Relaxed structures: Sc5GeS4

Films of Sc5GeS4 were cut with (001), (100) or (110) faces. Each has the bulk's composition, and bare surfaces. Indices refer to the conventional cell of the ordered crystal (I4/m). On the cubic axes of the simpler crystal in which S and Ge aren't told apart, (001) is of the type {100}, (100) is of the type {310} and (110) is of the type {210}. The in-plane lattice was held at the bulk's, and all atoms relaxed.

Sc5GeS4 (I4/m), relaxed in r2SCAN+D3(BJ)-ATM:
{"group": "I4/m", "cell": {"a": 8.317, "c": 5.243}, "sites": [["Ge", "2b", 0, 0, 0.5], ["S", "8h", 0.0999, 0.6984, 0], ["Sc", "2a", 0, 0, 0], ["Sc", "8h", 0.1, 0.7004, 0.5]]}

The (001) surface of Sc5GeS4 (I4/m), 10.4 Å film, relaxed in r2SCAN:
40
Lattice="8.3552 0 0 0 8.3552 0 0 0 20.8023" pbc="T T F"
Ge 0 0 6.156
S 4.991 1.674 6.381
S 1.674 3.364 6.381
S 6.681 4.991 6.381
S 3.364 6.681 6.381
Sc 2.478 0.839 6.627
Sc 7.516 2.478 6.627
Sc 4.178 4.178 6.625
Sc 0.839 5.877 6.627
Sc 5.877 7.516 6.627
Sc 0 0 9.008
S 2.515 0.831 9.108
Sc 5.031 1.664 9.106
S 7.524 2.515 9.108
Sc 1.664 3.324 9.106
Sc 6.692 5.031 9.106
S 0.831 5.84 9.108
Sc 3.324 6.692 9.106
S 5.84 7.524 9.108
Ge 4.178 4.178 9.156
Ge 0 0 11.646
Sc 2.514 0.854 11.696
S 5.008 1.662 11.694
Sc 7.502 2.514 11.696
S 1.662 3.347 11.694
S 6.693 5.008 11.694
Sc 0.854 5.841 11.696
S 3.347 6.693 11.694
Sc 5.841 7.502 11.696
Sc 4.178 4.178 11.794
Sc 0 0 14.177
Sc 5.017 1.7 14.175
Sc 1.7 3.338 14.175
Sc 6.656 5.017 14.175
Sc 3.338 6.656 14.175
S 2.504 0.813 14.422
S 7.542 2.504 14.422
S 0.813 5.851 14.422
S 5.851 7.542 14.422
Ge 4.178 4.178 14.646

The (001) surface of Sc5GeS4 (I4/m), 10.4 Å film, relaxed in PBEsol:
40
Lattice="8.248 0 0 0 8.248 0 0 0 20.8023" pbc="T T F"
Ge 0 0 6.196
S 4.936 1.652 6.421
S 1.652 3.312 6.421
S 6.596 4.936 6.421
S 3.312 6.596 6.421
Sc 2.466 0.834 6.676
Sc 7.414 2.466 6.676
Sc 4.124 4.124 6.653
Sc 0.834 5.782 6.676
Sc 5.782 7.414 6.676
Sc 0 0 9.012
S 2.478 0.827 9.131
Sc 4.969 1.623 9.119
S 7.421 2.478 9.131
Sc 1.623 3.279 9.119
Sc 6.625 4.969 9.119
S 0.827 5.77 9.131
Sc 3.279 6.625 9.119
S 5.77 7.421 9.131
Ge 4.124 4.124 9.174
Ge 0 0 11.628
Sc 2.501 0.845 11.683
S 4.951 1.646 11.671
Sc 7.402 2.501 11.683
S 1.646 3.297 11.671
S 6.602 4.951 11.671
Sc 0.845 5.747 11.683
S 3.297 6.602 11.671
Sc 5.747 7.402 11.683
Sc 4.124 4.124 11.791
Sc 0 0 14.149
Sc 4.958 1.658 14.126
Sc 1.658 3.29 14.126
Sc 6.59 4.958 14.126
Sc 3.29 6.59 14.126
S 2.472 0.812 14.382
S 7.436 2.472 14.382
S 0.812 5.776 14.382
S 5.776 7.436 14.382
Ge 4.124 4.124 14.606

The (001) surface of Sc5GeS4 (I4/m), 10.4 Å film, relaxed in r2SCAN+D3(BJ)-ATM:
40
Lattice="8.3165 0 0 0 8.3165 0 0 0 20.8023" pbc="T T F"
Ge 0 0 6.165
S 4.969 1.666 6.391
S 1.666 3.348 6.391
S 6.651 4.969 6.391
S 3.348 6.651 6.391
Sc 2.47 0.836 6.637
Sc 7.481 2.47 6.637
Sc 4.158 4.158 6.635
Sc 0.836 5.846 6.637
Sc 5.846 7.481 6.637
Sc 0 0 9.01
S 2.503 0.828 9.113
Sc 5.007 1.653 9.112
S 7.489 2.503 9.113
Sc 1.653 3.309 9.112
Sc 6.663 5.007 9.112
S 0.828 5.814 9.113
Sc 3.309 6.663 9.112
S 5.814 7.489 9.113
Ge 4.158 4.158 9.161
Ge 0 0 11.641
Sc 2.505 0.849 11.691
S 4.986 1.656 11.689
Sc 7.468 2.505 11.691
S 1.656 3.33 11.689
S 6.661 4.986 11.689
Sc 0.849 5.812 11.691
S 3.33 6.661 11.689
Sc 5.812 7.468 11.691
Sc 4.158 4.158 11.792
Sc 0 0 14.167
Sc 4.994 1.688 14.165
Sc 1.688 3.323 14.165
Sc 6.628 4.994 14.165
Sc 3.323 6.628 14.165
S 2.492 0.811 14.412
S 7.506 2.492 14.412
S 0.811 5.824 14.412
S 5.824 7.506 14.412
Ge 4.158 4.158 14.638

The (100) surface of Sc5GeS4 (I4/m), 8.2 Å film, relaxed in r2SCAN:
20
Lattice="5.2656 0 0 0 8.3552 0 0 0 20.4096" pbc="T T F"
S 0 7.664 6.398
Sc 2.633 7.672 6.77
S 2.633 1.679 7.341
Sc 0 1.647 7.473
Ge 0 4.245 7.799
Sc 2.633 4.107 8.23
Sc 0 6.646 8.894
S 2.633 6.687 9.032
S 0 0.827 9.813
Sc 2.633 0.798 9.87
Sc 0 3.38 10.54
S 2.633 3.351 10.597
S 0 5.846 11.378
Sc 2.633 5.887 11.516
Sc 0 0.07 12.18
Ge 2.633 8.288 12.611
Sc 2.633 2.531 12.937
S 0 2.498 13.068
Sc 0 4.861 13.639
S 2.633 4.869 14.011

The (100) surface of Sc5GeS4 (I4/m), 8.2 Å film, relaxed in PBEsol:
20
Lattice="5.2018 0 0 0 8.248 0 0 0 20.4096" pbc="T T F"
S 0 7.54 6.435
Sc 2.601 7.566 6.808
S 2.601 1.671 7.363
Sc 0 1.611 7.498
Ge 0 4.204 7.814
Sc 2.601 4.068 8.257
Sc 0 6.596 8.93
S 2.601 6.597 9.048
S 0 0.826 9.822
Sc 2.601 0.786 9.855
Sc 0 3.338 10.555
S 2.601 3.298 10.587
S 0 5.775 11.361
Sc 2.601 5.776 11.48
Sc 0 0.056 12.152
Ge 2.601 8.168 12.596
Sc 2.601 2.513 12.911
S 0 2.453 13.047
Sc 0 4.806 13.602
S 2.601 4.832 13.975

The (100) surface of Sc5GeS4 (I4/m), 8.2 Å film, relaxed in r2SCAN+D3(BJ)-ATM:
20
Lattice="5.2435 0 0 0 8.3165 0 0 0 20.4096" pbc="T T F"
S 0 7.62 6.401
Sc 2.622 7.623 6.776
S 2.622 1.669 7.349
Sc 0 1.638 7.477
Ge 0 4.229 7.798
Sc 2.622 4.093 8.233
Sc 0 6.621 8.901
S 2.622 6.654 9.038
S 0 0.824 9.815
Sc 2.622 0.792 9.873
Sc 0 3.366 10.537
S 2.622 3.334 10.595
S 0 5.82 11.372
Sc 2.622 5.854 11.508
Sc 0 0.066 12.176
Ge 2.622 8.246 12.611
Sc 2.622 2.52 12.933
S 0 2.49 13.061
Sc 0 4.852 13.633
S 2.622 4.855 14.008

The (110) surface of Sc5GeS4 (I4/m), 11.7 Å film, relaxed in r2SCAN:
20
Lattice="5.2656 0 0 -2.6328 5.908 0 0 0 23.5241" pbc="T T F"
S 0 4.564 6.343
Sc 2.633 4.497 6.646
S 2.633 2.29 7.637
Sc 0 2.462 7.819
Sc 0 5.878 8.769
Ge 2.633 5.904 8.756
Sc 2.633 3.546 10.018
S 0 3.549 10.069
S 2.633 1.181 11.15
Sc 0 1.149 11.164
S 2.633 4.727 12.374
Sc 0 4.759 12.36
S 0 2.359 13.455
Sc 2.633 2.362 13.506
Sc 0 0.03 14.755
Ge 2.633 0.004 14.768
Sc 0 3.447 15.706
S 2.633 3.619 15.887
Sc 2.633 1.411 16.878
S 0 1.344 17.181

The (110) surface of Sc5GeS4 (I4/m), 11.7 Å film, relaxed in PBEsol:
20
Lattice="5.2018 0 0 -2.6009 5.8322 0 0 0 23.5241" pbc="T T F"
S 0 4.532 6.405
Sc 2.601 4.434 6.694
S 2.601 2.248 7.682
Sc 0 2.443 7.857
Sc 0 5.798 8.828
Ge 2.601 5.828 8.796
S 0 3.498 10.083
Sc 2.601 3.482 10.052
Sc 0 1.15 11.197
S 2.601 1.16 11.159
Sc 0 4.682 12.327
S 2.601 4.672 12.365
S 0 2.334 13.441
Sc 2.601 2.35 13.473
Sc 0 0.034 14.696
Ge 2.601 0.004 14.728
Sc 0 3.389 15.668
S 2.601 3.584 15.842
Sc 2.601 1.398 16.83
S 0 1.3 17.119

The (110) surface of Sc5GeS4 (I4/m), 11.7 Å film, relaxed in r2SCAN+D3(BJ)-ATM:
20
Lattice="5.2435 0 0 -2.6217 5.8807 0 0 0 23.5241" pbc="T T F"
S 0 4.554 6.354
Sc 2.622 4.484 6.656
S 2.622 2.279 7.646
Sc 0 2.451 7.826
Sc 0 5.852 8.785
Ge 2.622 5.878 8.769
Sc 2.622 3.527 10.026
S 0 3.532 10.073
Sc 0 1.146 11.169
S 2.622 1.175 11.154
Sc 0 4.735 12.355
S 2.622 4.706 12.371
S 0 2.348 13.451
Sc 2.622 2.353 13.498
Sc 0 0.028 14.739
Ge 2.622 0.003 14.755
Sc 0 3.429 15.698
S 2.622 3.601 15.878
Sc 2.622 1.396 16.868
S 0 1.326 17.17
